Crystal record: Mn3CoB4 (Pm)

This crystal was modelled from FeB (Pnma) by replacing Fe by Co, then replacing 75% of the Co by Mn in an ordered pattern.

Method
We optimised the atoms and lattice with plane-wave PBEsol, keeping the symmetry. For comparison we relaxed it with the machine-learned potential SevenNet-0.

Computing times, on virtual CPUs of a shared Intel Xeon (Granite Rapids) server
Method | k-points | One run
PBEsol | 7×12×10 | 2.2 min on 6 CPUs
SevenNet-0 | n/a | under 1 s on 1 CPU
One run is the wall time to compute the 8-atom cell from scratch, at fixed geometry with those k-points, plus any analysis of its bands, orbitals and charges, which differs between methods.

The density of states is a broadened average over interpolated bands, and can be 20% or more from the value at the Fermi level itself. The formation energy's elemental references include antiferromagnetic fcc Mn. The spins were started parallel, and another order may lie lower.

Properties
Property | PBEsol | SevenNet-0
Formation energy (eV/atom) | −0.504 | −0.444
Spin moment per atom (μB) | 0.69 | n/a
Volume per atom (Å³) | 7.94 | 8.12
Bulk modulus (GPa) | n/a | 208
Density of states within 0.4 eV of E_F (states/eV per atom) | 0.61 | n/a

It has no band gap in PBEsol, and the states at the Fermi level are mainly Mn d and Co d.

Stability
At 0 K, SevenNet-0 finds no imaginary vibration in a supercell of 64 atoms. Its PBEsol energy of mixing from CoB and MnB in the Pnma structure is +32 meV/atom.

Structure
data_Mn3CoB4
_symmetry_space_group_name_H-M 'Pm'
_symmetry_Int_Tables_number 6
_cell_length_a 4.021
_cell_length_b 2.991
_cell_length_c 5.28
_cell_angle_alpha 90
_cell_angle_beta 90.33
_cell_angle_gamma 90
loop_
_atom_site_label
_atom_site_fract_x
_atom_site_fract_y
_atom_site_fract_z
B1 0.884 0.5 0.0388
B2 0.1223 0 0.9705
B3 0.38 0 0.4606
B4 0.6155 0.5 0.5321
Co1 0.3779 0.5 0.1771
Mn1 0.6259 0 0.8203
Mn2 0.8743 0 0.3243
Mn3 0.12 0.5 0.6763